Cu2WS2Se2 (Cmm2)

The starting structure is that of Cu2WS4 (P-42m), with half of the S replaced by Se in one ordered arrangement.

Method
The geometry is from PBE+D3(BJ) (GPAW, 550 eV cutoff) under symmetry constraints. Single-point runs followed with the hybrid HSE06 (VASP). Values from the machine-learned potential PET-MAD-S 1.6+D3(BJ) follow a separate relaxation.

Computing times, on virtual CPUs of a shared server
Method | k-points | One run
PBE+D3(BJ) (GPAW) | 5×5×5 | 87 s on 2 CPUs
HSE06 (VASP) | 3×3×3 | not given
PET-MAD-S 1.6+D3(BJ) | n/a | under 1 s on 1 CPU
One run is the wall time to compute the 7-atom cell from scratch, at fixed geometry with those k-points, plus any analysis of its bands, orbitals and charges, which differs between methods.

The HSE06 k-mesh misses a band edge, which was reached by a step of 0.50 eV along the PBE+D3(BJ) bands. Spin-orbit coupling is left out of the properties listed below, though the crystal holds W. The formation energy's elemental references include the S8 molecule.

Structure
data_Cu2WS2Se2
_symmetry_space_group_name_H-M 'Cmm2'
_symmetry_Int_Tables_number 35
_cell_length_a 7.572
_cell_length_b 7.842
_cell_length_c 5.214
_cell_angle_alpha 90
_cell_angle_beta 90
_cell_angle_gamma 90
loop_
_atom_site_label
_atom_site_fract_x
_atom_site_fract_y
_atom_site_fract_z
S1 0 0.2319 0.2565
Cu1 0.25 0.25 0.0089
Se1 0.2517 0 0.7324
W1 0 0 0.0044

Stability
At 0 K, PBE+D3(BJ) in the program VASP finds no imaginary vibration at the zone centre.

Properties
Band gap (eV): PBE+D3(BJ) gives 0.90, HSE06 gives 1.67
Formation energy (eV/atom): PBE+D3(BJ) gives −0.338, PET-MAD-S 1.6+D3(BJ) gives −0.464
Volume per atom (Å³): PBE+D3(BJ) gives 22.11, PET-MAD-S 1.6+D3(BJ) gives 22.66
Bulk modulus (GPa): PET-MAD-S 1.6+D3(BJ) gives 27

In PBE+D3(BJ) the gap is indirect; the valence edge is mainly Se p and Cu d; the conduction edge is mainly W d and Cu d.